Relaxed structures: Sc3InGa2N6

Biaxial strain was applied to Sc3InGa2N6 in the (001) plane. Positive strain is tensile. Indices refer to the conventional cell of the ordered crystal (Cm). The atoms and the rest of the lattice relaxed, so that the only stress is the imposed one.

Sc3InGa2N6 (Cm), -1.5% biaxial strain in the (001) plane, relaxed in PBEsol:
{"group": "Cm", "cell": {"a": 15.876, "b": 3.102, "c": 5.473, "beta": 108.62}, "sites": [["Ga", "2a", 0.4975, 0.5, 0.9985], ["Ga", "2a", 0.4998, 0, 0.5029], ["In", "2a", 0.1671, 0, 0.8366], ["N", "2a", 0.074, 0.5, 0.9117], ["N", "2a", 0.0762, 0, 0.4085], ["N", "2a", 0.2518, 0, 0.2628], ["N", "2a", 0.2545, 0.5, 0.7463], ["N", "2a", 0.4195, 0, 0.0812], ["N", "2a", 0.4209, 0.5, 0.5804], ["Sc", "2a", 0.163, 0.5, 0.3337], ["Sc", "2a", 0.3376, 0, 0.6668], ["Sc", "2a", 0.3381, 0.5, 0.1705]]}

Sc3InGa2N6 (Cm), -0.75% biaxial strain in the (001) plane, relaxed in PBEsol:
{"group": "Cm", "cell": {"a": 16.0, "b": 3.126, "c": 5.444, "beta": 109.12}, "sites": [["Ga", "2a", 0.4975, 0.5, 0.9966], ["Ga", "2a", 0.4996, 0, 0.5008], ["In", "2a", 0.167, 0, 0.8354], ["N", "2a", 0.074, 0.5, 0.9087], ["N", "2a", 0.0763, 0, 0.4061], ["N", "2a", 0.2518, 0, 0.263], ["N", "2a", 0.2547, 0.5, 0.7469], ["N", "2a", 0.4197, 0, 0.0853], ["N", "2a", 0.4208, 0.5, 0.584], ["Sc", "2a", 0.163, 0.5, 0.3326], ["Sc", "2a", 0.3374, 0, 0.6685], ["Sc", "2a", 0.3381, 0.5, 0.1721]]}

Sc3InGa2N6 (Cm), +0.75% biaxial strain in the (001) plane, relaxed in PBEsol:
{"group": "Cm", "cell": {"a": 16.106, "b": 3.173, "c": 5.396, "beta": 108.81}, "sites": [["Ga", "2a", 0.4978, 0.5, 0.0011], ["Ga", "2a", 0.4995, 0, 0.5015], ["In", "2a", 0.1669, 0, 0.5009], ["N", "2a", 0.074, 0.5, 0.2464], ["N", "2a", 0.0765, 0, 0.7533], ["N", "2a", 0.2517, 0, 0.2402], ["N", "2a", 0.2546, 0.5, 0.7622], ["N", "2a", 0.4197, 0, 0.7462], ["N", "2a", 0.4205, 0.5, 0.2496], ["Sc", "2a", 0.1633, 0.5, 0.9966], ["Sc", "2a", 0.3372, 0, 0.0018], ["Sc", "2a", 0.3383, 0.5, 0.5003]]}

Sc3InGa2N6 (Cm), +1.5% biaxial strain in the (001) plane, relaxed in PBEsol:
{"group": "Cm", "cell": {"a": 16.089, "b": 3.197, "c": 5.377, "beta": 107.97}, "sites": [["Ga", "2a", 0.4981, 0.5, 0.0028], ["Ga", "2a", 0.4996, 0, 0.5034], ["In", "2a", 0.1669, 0, 0.5023], ["N", "2a", 0.074, 0.5, 0.2503], ["N", "2a", 0.0766, 0, 0.7571], ["N", "2a", 0.2516, 0, 0.2399], ["N", "2a", 0.2545, 0.5, 0.7619], ["N", "2a", 0.4194, 0, 0.7416], ["N", "2a", 0.4201, 0.5, 0.245], ["Sc", "2a", 0.1636, 0.5, 0.9986], ["Sc", "2a", 0.3372, 0, 0.9991], ["Sc", "2a", 0.3384, 0.5, 0.4979]]}

Sc3InGa2N6 (Cm), +1.5% biaxial strain in the (001) plane, other dimensions held, relaxed in PBEsol:
{"group": "Cm", "cell": {"a": 16.268, "b": 3.197, "c": 5.427, "beta": 108.96}, "sites": [["Ga", "2a", 0.4978, 0.5, 0.0019], ["Ga", "2a", 0.4997, 0, 0.5022], ["In", "2a", 0.1669, 0, 0.5005], ["N", "2a", 0.0739, 0.5, 0.2469], ["N", "2a", 0.0766, 0, 0.7538], ["N", "2a", 0.2516, 0, 0.2398], ["N", "2a", 0.2545, 0.5, 0.7617], ["N", "2a", 0.4195, 0, 0.7459], ["N", "2a", 0.4202, 0.5, 0.2491], ["Sc", "2a", 0.1636, 0.5, 0.9963], ["Sc", "2a", 0.3371, 0, 0.0015], ["Sc", "2a", 0.3385, 0.5, 0.5002]]}
